Relaxed structures: BaCrS2

In BaCrS2, one Ba atom in 8 was replaced by Y, Cs or La. All runs used one cell of 32 atoms, in which the atoms and the lattice relaxed.

BaCrS2 (P4/nmm), spin-polarized, relaxed in r2SCAN:
{"group": "P4/nmm", "origin": 2, "cell": {"a": 4.601, "c": 9.171}, "sites": [["Ba", "2c", 0.25, 0.25, 0.1877], ["Cr", "2c", 0.25, 0.25, 0.5832], ["S", "2b", 0.25, 0.75, 0.5], ["S", "2c", 0.25, 0.25, 0.8484]]}

BaCrS2 (P4/nmm), spin-polarized, relaxed in PBEsol:
{"group": "P4/nmm", "origin": 2, "cell": {"a": 4.504, "c": 8.945}, "sites": [["Ba", "2c", 0.25, 0.25, 0.1927], ["Cr", "2c", 0.25, 0.25, 0.5874], ["S", "2b", 0.25, 0.75, 0.5], ["S", "2c", 0.25, 0.25, 0.8488]]}

BaCrS2 (P4/nmm), spin-polarized, relaxed in HSE06:
{"group": "P4/nmm", "origin": 2, "cell": {"a": 4.615, "c": 9.236}, "sites": [["Ba", "2c", 0.25, 0.25, 0.1834], ["Cr", "2c", 0.25, 0.25, 0.581], ["S", "2b", 0.25, 0.75, 0.5], ["S", "2c", 0.25, 0.25, 0.8496]]}

BaCrS2 (started in P4/nmm), spin-polarized, relaxed in HISS:
{"group": "P4mm", "cell": {"a": 4.632, "c": 9.253}, "sites": [["Ba", "1a", 0, 0, 0.8186], ["Ba", "1b", 0.5, 0.5, 0.1815], ["Cr", "1a", 0, 0, 0.4204], ["Cr", "1b", 0.5, 0.5, 0.5795], ["S", "1a", 0, 0, 0.1498], ["S", "1b", 0.5, 0.5, 0.8502], ["S", "2c", 0, 0.5, 0.5]]}

Y substituting for Ba in BaCrS2 (P4/nmm), 1 in 8, spin-polarized, relaxed in r2SCAN:
{"group": "I4mm", "cell": {"a": 9.194, "c": 18.196}, "sites": [["Ba", "2a", 0, 0, 0.6017], ["Ba", "4b", 0, 0.5, 0.0964], ["Ba", "8c", 0.2476, 0.2476, 0.4046], ["Cr", "2a", 0, 0, 0.2966], ["Cr", "2a", 0, 0, 0.7842], ["Cr", "4b", 0, 0.5, 0.2937], ["Cr", "8c", 0.2401, 0.2401, 0.2095], ["S", "2a", 0, 0, 0.4346], ["S", "2a", 0, 0, 0.9217], ["S", "4b", 0, 0.5, 0.4269], ["S", "8c", 0.2174, 0.2174, 0.0753], ["S", "8d", 0, 0.2493, 0.261], ["S", "8d", 0, 0.2524, 0.7398], ["Y", "2a", 0, 0, 0.0665]]}

Y substituting for Ba in BaCrS2 (P4/nmm), 1 in 8, spin-polarized, relaxed in PBEsol:
{"group": "I4mm", "cell": {"a": 8.981, "c": 17.734}, "sites": [["Ba", "2a", 0, 0, 0.6018], ["Ba", "4b", 0, 0.5, 0.0986], ["Ba", "8c", 0.2486, 0.2486, 0.4023], ["Cr", "2a", 0, 0, 0.2939], ["Cr", "2a", 0, 0, 0.7917], ["Cr", "4b", 0, 0.5, 0.2958], ["Cr", "8c", 0.2419, 0.2419, 0.2067], ["S", "2a", 0, 0, 0.43], ["S", "2a", 0, 0, 0.9258], ["S", "4b", 0, 0.5, 0.4272], ["S", "8c", 0.2215, 0.2215, 0.0749], ["S", "8d", 0, 0.2506, 0.7441], ["S", "8d", 0, 0.2511, 0.257], ["Y", "2a", 0, 0, 0.0738]]}

Cs substituting for Ba in BaCrS2 (P4/nmm), 1 in 8, spin-polarized, relaxed in r2SCAN:
{"group": "I4mm", "cell": {"a": 9.238, "c": 18.406}, "sites": [["Ba", "2a", 0, 0, 0.5919], ["Ba", "4b", 0, 0.5, 0.0932], ["Ba", "8c", 0.2492, 0.2492, 0.4084], ["Cr", "2a", 0, 0, 0.2905], ["Cr", "2a", 0, 0, 0.7883], ["Cr", "4b", 0, 0.5, 0.2923], ["Cr", "8c", 0.25, 0.25, 0.2085], ["Cs", "2a", 0, 0, 0.0944], ["S", "2a", 0, 0, 0.4211], ["S", "2a", 0, 0, 0.9143], ["S", "4b", 0, 0.5, 0.423], ["S", "8c", 0.2394, 0.2394, 0.5768], ["S", "8d", 0, 0.2503, 0.7508], ["S", "8d", 0, 0.2515, 0.2511]]}

Cs substituting for Ba in BaCrS2 (P4/nmm), 1 in 8, spin-polarized, relaxed in PBEsol:
{"group": "I4mm", "cell": {"a": 9.051, "c": 17.94}, "sites": [["Ba", "2a", 0, 0, 0.5943], ["Ba", "4b", 0, 0.5, 0.0959], ["Ba", "8c", 0.2498, 0.2498, 0.4057], ["Cr", "2a", 0, 0, 0.2916], ["Cr", "2a", 0, 0, 0.7886], ["Cr", "4b", 0, 0.5, 0.2942], ["Cr", "8c", 0.2496, 0.2496, 0.7072], ["Cs", "2a", 0, 0, 0.0949], ["S", "2a", 0, 0, 0.4208], ["S", "2a", 0, 0, 0.9153], ["S", "4b", 0, 0.5, 0.4236], ["S", "8c", 0.2399, 0.2399, 0.5769], ["S", "8d", 0, 0.2513, 0.7507], ["S", "8d", 0, 0.2516, 0.2513]]}

Cs substituting for Ba in BaCrS2 (P4/nmm), 1 in 8, spin-polarized, relaxed in HSE06:
{"group": "I4mm", "cell": {"a": 9.269, "c": 18.561}, "sites": [["Ba", "2a", 0, 0, 0.5881], ["Ba", "4b", 0, 0.5, 0.0908], ["Ba", "8c", 0.2458, 0.2458, 0.4105], ["Cr", "2a", 0, 0, 0.2875], ["Cr", "2a", 0, 0, 0.7884], ["Cr", "4b", 0, 0.5, 0.2915], ["Cr", "8c", 0.2497, 0.2497, 0.7098], ["Cs", "2a", 0, 0, 0.0925], ["S", "2a", 0, 0, 0.4214], ["S", "2a", 0, 0, 0.9101], ["S", "4b", 0, 0.5, 0.4245], ["S", "8c", 0.2384, 0.2384, 0.5758], ["S", "8d", 0, 0.2469, 0.7532], ["S", "8d", 0, 0.2526, 0.2504]]}

Cs substituting for Ba in BaCrS2 (P4/nmm), 1 in 8, spin-polarized, relaxed in HISS:
{"group": "I4mm", "cell": {"a": 9.296, "c": 18.602}, "sites": [["Ba", "2a", 0, 0, 0.5867], ["Ba", "4b", 0, 0.5, 0.0899], ["Ba", "8c", 0.2458, 0.2458, 0.4113], ["Cr", "2a", 0, 0, 0.2857], ["Cr", "2a", 0, 0, 0.7885], ["Cr", "4b", 0, 0.5, 0.2912], ["Cr", "8c", 0.2494, 0.2494, 0.7103], ["Cs", "2a", 0, 0, 0.0918], ["S", "2a", 0, 0, 0.4209], ["S", "2a", 0, 0, 0.91], ["S", "4b", 0, 0.5, 0.4251], ["S", "8c", 0.238, 0.238, 0.5755], ["S", "8d", 0, 0.2459, 0.7541], ["S", "8d", 0, 0.2531, 0.2497]]}

La substituting for Ba in BaCrS2 (P4/nmm), 1 in 8, spin-polarized, relaxed in r2SCAN:
{"group": "I4mm", "cell": {"a": 9.214, "c": 18.121}, "sites": [["Ba", "2a", 0, 0, 0.5987], ["Ba", "4b", 0, 0.5, 0.0957], ["Ba", "8c", 0.2489, 0.2489, 0.4038], ["Cr", "2a", 0, 0, 0.2924], ["Cr", "2a", 0, 0, 0.7901], ["Cr", "4b", 0, 0.5, 0.2915], ["Cr", "8c", 0.2459, 0.2459, 0.209], ["La", "2a", 0, 0, 0.085], ["S", "2a", 0, 0, 0.4294], ["S", "2a", 0, 0, 0.9281], ["S", "4b", 0, 0.5, 0.4256], ["S", "8c", 0.231, 0.231, 0.0749], ["S", "8d", 0, 0.2492, 0.2541], ["S", "8d", 0, 0.2502, 0.7458]]}

La substituting for Ba in BaCrS2 (P4/nmm), 1 in 8, spin-polarized, relaxed in PBEsol:
{"group": "I4mm", "cell": {"a": 9.001, "c": 17.685}, "sites": [["Ba", "2a", 0, 0, 0.6003], ["Ba", "4b", 0, 0.5, 0.0967], ["Ba", "8c", 0.25, 0.25, 0.9021], ["Cr", "2a", 0, 0, 0.2939], ["Cr", "2a", 0, 0, 0.7969], ["Cr", "4b", 0, 0.5, 0.2925], ["Cr", "8c", 0.2478, 0.2478, 0.2062], ["La", "2a", 0, 0, 0.0943], ["S", "2a", 0, 0, 0.4275], ["S", "2a", 0, 0, 0.9315], ["S", "4b", 0, 0.5, 0.4247], ["S", "8c", 0.2338, 0.2338, 0.0746], ["S", "8d", 0, 0.2486, 0.748], ["S", "8d", 0, 0.2488, 0.2509]]}
